Relaxed structures: Cd3Zn3S4Se2

Films of Cd3Zn3S4Se2 with (100) faces were cut to different thicknesses. Each has the bulk's composition, and bare surfaces. Indices refer to the conventional cell of the ordered crystal (C2). On the tetragonal axes of the simpler crystal in which S and Se aren't told apart, (100) is of the type {112}. The in-plane lattice was held at the bulk's, and all atoms relaxed.

Cd3Zn3S4Se2 (C2), relaxed in PBEsol:
{"group": "C2", "cell": {"a": 12.787, "b": 5.64, "c": 8.053, "beta": 109.26}, "sites": [["Cd", "2b", 0, 0.4797, 0.5], ["Cd", "4c", 0.1671, 0.0099, 0.8399], ["S", "4c", 0.0069, 0.2516, 0.2354], ["S", "4c", 0.1569, 0.7492, 0.0876], ["Se", "4c", 0.1747, 0.7494, 0.5773], ["Zn", "2a", 0, 0.5042, 0], ["Zn", "4c", 0.1598, 0.998, 0.3202]]}

Cd3Zn3S4Se2 (C2), relaxed in r2SCAN:
{"group": "C2", "cell": {"a": 12.898, "b": 5.679, "c": 8.117, "beta": 109.37}, "sites": [["Cd", "2a", 0, 0.4798, 0], ["Cd", "4c", 0.1672, 0.0098, 0.3399], ["S", "4c", 0.0071, 0.2514, 0.7353], ["S", "4c", 0.1566, 0.7494, 0.588], ["Se", "4c", 0.1747, 0.7494, 0.0774], ["Zn", "2b", 0, 0.504, 0.5], ["Zn", "4c", 0.16, 0.9981, 0.8207]]}

The (100) surface of Cd3Zn3S4Se2 (C2), 6.0 Å film, relaxed in HSE06:
12
Lattice="8.1421 0 0 0 5.7118 0 0 0 17.2172" pbc="T T F"
Se 1.983 1.531 6.313
S 6.306 1.402 6.605
Cd 4.206 2.652 6.898
Zn 0.004 2.669 7.04
S 8.132 4.438 8.538
Cd 2.133 0.16 8.609
Zn 6.204 0.16 8.609
S 4.276 4.438 8.679
Zn 4.262 2.669 10.177
Cd 0.059 2.652 10.319
S 6.101 1.402 10.612
Se 2.283 1.531 10.905

The (100) surface of Cd3Zn3S4Se2 (C2), 6.0 Å film, relaxed in PBEsol:
12
Lattice="8.0528 -0.0002 0 -0.0002 5.6404 0 0 0 17.2172" pbc="T T F"
Se 1.946 1.508 6.312
S 6.243 1.37 6.61
Cd 4.153 2.597 6.954
Zn 0 2.631 7.087
S 8.039 4.404 8.535
Cd 2.109 0.187 8.609
Zn 6.136 0.174 8.609
S 4.232 4.404 8.682
Zn 4.219 2.631 10.13
Cd 0.066 2.597 10.264
S 6.029 1.37 10.607
Se 2.272 1.508 10.906

The (100) surface of Cd3Zn3S4Se2 (C2), 6.0 Å film, relaxed in r2SCAN:
12
Lattice="8.1167 0 0 0 5.6787 0 0 0 17.2172" pbc="T T F"
Se 1.961 1.528 6.306
S 6.288 1.383 6.609
Cd 4.186 2.63 6.92
Zn 8.111 2.645 7.062
S 8.099 4.422 8.525
Cd 2.126 0.174 8.609
Zn 6.185 0.164 8.609
S 4.27 4.422 8.693
Zn 4.258 2.645 10.156
Cd 0.067 2.63 10.297
S 6.081 1.383 10.608
Se 2.292 1.528 10.911

The (100) surface of Cd3Zn3S4Se2 (C2), 12.1 Å film, relaxed in HSE06:
24
Lattice="8.1421 0 0 0 5.7118 0 0 0 23.2529" pbc="T T F"
Se 1.994 1.542 6.226
S 6.304 1.327 6.58
Cd 4.22 2.571 6.982
Zn 8.14 2.566 7.087
Cd 2.132 0.008 8.363
Zn 6.206 0.071 8.537
S 8.124 4.36 8.529
S 4.288 4.378 8.702
S 6.165 1.513 10.476
Se 2.249 1.46 10.616
Zn 4.256 2.926 10.601
Cd 0.107 2.98 10.674
Cd 6.291 0.124 12.579
Se 4.15 4.316 12.637
Zn 2.142 0.07 12.652
S 0.233 4.369 12.777
S 2.111 1.522 14.551
S 6.417 1.504 14.724
Zn 0.193 2.927 14.716
Cd 4.267 2.864 14.89
Zn 6.401 5.422 16.166
Cd 2.178 5.427 16.271
S 0.094 4.183 16.673
Se 4.405 4.398 17.027

The (100) surface of Cd3Zn3S4Se2 (C2), 12.1 Å film, relaxed in PBEsol:
24
Lattice="8.0528 -0.0002 0 -0.0002 5.6404 0 0 0 23.2529" pbc="T T F"
Se 1.959 1.527 6.259
S 6.238 1.291 6.619
Cd 4.169 2.514 7.073
Zn 8.044 2.521 7.169
Cd 2.107 0.017 8.385
Zn 6.137 0.079 8.574
S 8.028 4.316 8.565
S 4.243 4.335 8.747
S 6.093 1.499 10.481
Se 2.23 1.44 10.625
Zn 4.21 2.894 10.611
Cd 0.108 2.948 10.686
Zn 2.118 0.073 12.642
Cd 6.22 0.127 12.566
Se 4.098 4.26 12.628
S 0.235 4.32 12.772
S 2.085 1.515 14.506
S 6.353 1.495 14.688
Zn 0.192 2.899 14.679
Cd 4.222 2.837 14.868
Zn 6.336 5.341 16.084
Cd 2.159 5.335 16.18
S 0.09 4.112 16.634
Se 4.369 4.347 16.994

The (100) surface of Cd3Zn3S4Se2 (C2), 12.1 Å film, relaxed in r2SCAN:
24
Lattice="8.1167 0 0 0 5.6787 0 0 0 23.2529" pbc="T T F"
Se 1.97 1.548 6.228
S 6.284 1.304 6.593
Cd 4.201 2.544 7.019
Zn 8.102 2.54 7.119
Cd 2.119 0.011 8.36
Zn 6.182 0.073 8.549
S 8.085 4.336 8.533
S 4.277 4.361 8.726
S 6.137 1.51 10.469
Se 2.246 1.449 10.62
Zn 4.239 2.911 10.606
Cd 0.107 2.967 10.681
Zn 2.139 0.072 12.647
Cd 6.271 0.128 12.572
Se 4.132 4.289 12.633
S 0.242 4.349 12.784
S 2.102 1.521 14.527
S 6.41 1.497 14.72
Zn 0.196 2.912 14.704
Cd 4.259 2.851 14.893
Zn 6.393 5.379 16.134
Cd 2.178 5.383 16.234
S 0.094 4.143 16.66
Se 4.409 4.387 17.025

The (100) surface of Cd3Zn3S4Se2 (C2), 18.1 Å film, relaxed in HSE06:
36
Lattice="8.1421 0 0 0 5.7118 0 0 0 29.2885" pbc="T T F"
Se 1.988 1.509 6.196
S 6.307 1.3 6.553
Cd 4.219 2.542 6.928
Zn 8.139 2.545 7.054
Cd 2.131 5.702 8.346
Zn 6.205 0.049 8.514
S 8.123 4.338 8.496
S 4.287 4.352 8.643
S 6.162 1.478 10.462
Zn 4.257 2.898 10.532
Se 2.247 1.434 10.604
Cd 0.102 2.946 10.627
Se 4.155 4.334 12.532
Cd 6.316 0.115 12.605
Zn 2.124 0.044 12.661
S 0.233 4.338 12.734
S 2.088 1.482 14.549
Cd 4.266 2.785 14.644
Zn 0.195 2.926 14.644
S 6.443 1.482 14.74
Zn 6.407 0.045 16.628
S 0.156 4.339 16.555
Cd 2.215 0.115 16.684
Se 4.376 4.334 16.756
Se 6.284 1.434 18.685
Cd 0.287 2.946 18.662
S 2.369 1.479 18.827
Zn 4.274 2.898 18.757
S 4.244 4.352 20.645
Zn 2.326 0.05 20.774
S 0.408 4.339 20.793
Cd 6.4 5.702 20.942
Zn 0.392 2.546 22.235
Cd 4.313 2.543 22.361
S 2.224 1.3 22.735
Se 6.543 1.51 23.092

The (100) surface of Cd3Zn3S4Se2 (C2), 18.1 Å film, relaxed in PBEsol:
36
Lattice="8.0528 -0.0002 0 -0.0002 5.6404 0 0 0 29.2885" pbc="T T F"
Se 1.956 1.493 6.263
S 6.246 1.265 6.625
Cd 4.17 2.485 7.05
Zn 8.048 2.502 7.17
Cd 2.11 0.002 8.405
Zn 6.139 0.057 8.584
S 8.031 4.295 8.565
S 4.245 4.309 8.719
S 6.091 1.464 10.5
Zn 4.213 2.867 10.574
Se 2.232 1.414 10.651
Cd 0.104 2.912 10.67
Cd 6.249 0.122 12.626
Se 4.107 4.282 12.554
Zn 2.098 0.043 12.685
S 0.233 4.285 12.76
S 2.056 1.466 14.542
Cd 4.219 2.741 14.644
Zn 0.192 2.894 14.644
S 6.382 1.465 14.746
S 0.152 4.284 16.529
Zn 6.339 0.042 16.604
Cd 2.188 0.121 16.663
Se 4.331 4.282 16.735
Se 6.206 1.413 18.638
Cd 0.281 2.911 18.619
Zn 4.224 2.866 18.714
S 2.346 1.463 18.789
S 4.192 4.308 20.57
Zn 2.299 0.056 20.704
S 0.406 4.294 20.724
Cd 6.328 0 20.883
Zn 0.389 2.5 22.119
Cd 4.267 2.483 22.239
S 2.192 1.264 22.663
Se 6.481 1.491 23.025

The (100) surface of Cd3Zn3S4Se2 (C2), 18.1 Å film, relaxed in r2SCAN:
36
Lattice="8.1167 0 0 0 5.6787 0 0 0 29.2885" pbc="T T F"
Se 1.964 1.512 6.208
S 6.289 1.278 6.575
Cd 4.199 2.513 6.971
Zn 8.104 2.519 7.095
Cd 2.12 5.674 8.355
Zn 6.182 0.051 8.535
S 8.085 4.315 8.508
S 4.277 4.333 8.674
S 6.133 1.473 10.464
Zn 4.241 2.884 10.545
Se 2.244 1.424 10.62
Cd 0.1 2.931 10.641
Se 4.137 4.31 12.535
Cd 6.297 0.121 12.61
Zn 2.117 0.043 12.666
S 0.238 4.314 12.749
S 2.071 1.474 14.538
Cd 4.252 2.761 14.644
Zn 0.194 2.911 14.644
S 6.434 1.474 14.75
S 0.15 4.315 16.54
Zn 6.388 0.043 16.623
Cd 2.207 0.121 16.679
Se 4.367 4.31 16.753
Cd 0.288 2.932 18.648
Se 6.26 1.424 18.669
Zn 4.264 2.884 18.744
S 2.372 1.474 18.824
S 4.228 4.334 20.614
Zn 2.323 0.051 20.753
S 0.419 4.316 20.78
Cd 6.385 5.674 20.934
Zn 0.401 2.52 22.194
Cd 4.305 2.514 22.318
S 2.215 1.278 22.714
Se 6.54 1.513 23.081
